Relaxed structures: CaTe2

In CaTe2, one Te atom in 16 was replaced by P or As. All runs used one cell of 24 atoms, in which the atoms and the lattice relaxed.

P substituting for Te in CaTe2 (Pa-3), 1 in 16, spin-polarized, relaxed in r2SCAN (VASP):
{"group": "R3", "cell": {"a": 10.619, "c": 26.329}, "sites": [["Ca", "3a", 0, 0, 0.5003], ["Ca", "3a", 0, 0, 0.9998], ["Ca", "9b", 0.0011, 0.502, 0.9999], ["Ca", "9b", 0.0157, 0.5081, 0.4986], ["P", "3a", 0, 0, 0.8011], ["Te", "3a", 0, 0, 0.1943], ["Te", "3a", 0, 0, 0.2998], ["Te", "3a", 0, 0, 0.7084], ["Te", "9b", 0.0245, 0.7612, 0.566], ["Te", "9b", 0.0252, 0.7628, 0.0662], ["Te", "9b", 0.0941, 0.4031, 0.601], ["Te", "9b", 0.0957, 0.406, 0.1003]]}

P substituting for Te in CaTe2 (Pa-3), 1 in 16, spin-polarized, relaxed in PBEsol (VASP):
{"group": "R3", "cell": {"a": 10.395, "c": 26.242}, "sites": [["Ca", "3a", 0, 0, 0.5004], ["Ca", "3a", 0, 0, 0.9987], ["Ca", "9b", 0.0002, 0.5027, 0.0002], ["Ca", "9b", 0.0175, 0.5097, 0.4984], ["P", "3a", 0, 0, 0.8025], ["Te", "3a", 0, 0, 0.1932], ["Te", "3a", 0, 0, 0.2989], ["Te", "3a", 0, 0, 0.7094], ["Te", "9b", 0.0208, 0.759, 0.5665], ["Te", "9b", 0.0224, 0.7629, 0.0668], ["Te", "9b", 0.0901, 0.4028, 0.6004], ["Te", "9b", 0.0933, 0.4078, 0.0999]]}

As substituting for Te in CaTe2 (Pa-3), 1 in 16, spin-polarized, relaxed in r2SCAN (VASP):
{"group": "R3", "cell": {"a": 10.657, "c": 26.289}, "sites": [["As", "3a", 0, 0, 0.8022], ["Ca", "3a", 0, 0, 0.5], ["Ca", "3a", 0, 0, 0], ["Ca", "9b", 0.0001, 0.5008, 0.9999], ["Ca", "9b", 0.0087, 0.505, 0.4991], ["Te", "3a", 0, 0, 0.1954], ["Te", "3a", 0, 0, 0.301], ["Te", "3a", 0, 0, 0.7049], ["Te", "9b", 0.0249, 0.762, 0.5658], ["Te", "9b", 0.0261, 0.7631, 0.0659], ["Te", "9b", 0.095, 0.4052, 0.1006], ["Te", "9b", 0.0952, 0.4036, 0.6009]]}

As substituting for Te in CaTe2 (Pa-3), 1 in 16, spin-polarized, relaxed in PBEsol (VASP):
{"group": "R3", "cell": {"a": 10.466, "c": 26.053}, "sites": [["As", "3a", 0, 0, 0.8037], ["Ca", "3a", 0, 0, 0.5002], ["Ca", "3a", 0, 0, 0.9993], ["Ca", "9b", 0.0092, 0.5056, 0.4988], ["Ca", "9b", 0.1657, 0.8317, 0.3333], ["Te", "3a", 0, 0, 0.1946], ["Te", "3a", 0, 0, 0.3011], ["Te", "3a", 0, 0, 0.7055], ["Te", "9b", 0.0222, 0.7602, 0.5659], ["Te", "9b", 0.0243, 0.7629, 0.066], ["Te", "9b", 0.0926, 0.404, 0.6006], ["Te", "9b", 0.0933, 0.4069, 0.1006]]}
